Triclinic RbScGeBr5Cl from first principles

RbScGeBr5Cl was built from RbScGeCl6 (P312) by replacing 83.3% of the Cl by Br in an ordered pattern.

How was it computed?
Structure relaxed by r2SCAN in our DFT code. Also run on that structure: the hybrid HSE06 (our DFT code). Relaxed separately: PBEsol (our DFT code).

Computing times, on virtual CPUs of a shared AMD EPYC server
Method | k-points | One run
r2SCAN (our DFT code) | 5×5×4 | 2.3 min on 1 CPU
PBEsol (our DFT code) | 5×5×4 | 75 s on 1 CPU
HSE06 (our DFT code) | 3×3×2 | 68 s on 1 CPU
One run is the wall time to compute the 9-atom cell from scratch, at fixed geometry with those k-points, plus any analysis of its bands, orbitals and charges, which differs between methods.

The formation energy's elemental references include the Br2 molecule.

What does the calculation predict?
Band gap (eV): r2SCAN gives 3.08, HSE06 gives 3.93, PBEsol gives 2.76
Formation energy (eV/atom): r2SCAN gives −1.690, PBEsol gives −1.554
Volume per atom (Å³): r2SCAN gives 35.67, PBEsol gives 34.70
Bulk modulus (GPa): PBEsol gives 13
Mean electronic permittivity: r2SCAN gives 3.42, PBEsol gives 3.71

In r2SCAN the gap is nearly direct; the valence edge is mainly Br p and Ge s; the conduction edge is mainly Sc d. Local-orbital vdW-DF-cx in the program SIESTA has no result, as its relaxation didn't settle in 14 steps.

What is known of its stability?
At 0 K, r2SCAN finds a vibration that is very soft or unstable.

Where are the atoms?
The crystal is triclinic (P1). Its primitive cell in POSCAR format:
RbScGeBr5Cl
1.0
3.5419 -0.0893 6.0185
-7.0921 0.1596 0.0047
0.1708 -7.5215 0.0116
Br Cl Sc Ge Rb
5 1 1 1 1
Direct
0.0139 0.3646 0.294
0.6305 0.6371 0.3003
0.3588 0.9785 0.2978
0.6225 0.0004 0.7131
0.3588 0.3917 0.714
0.0196 0.6461 0.6877
0.3304 0.669 0.5072
0.6654 0.3339 0.498
0.0002 0.9787 0.9879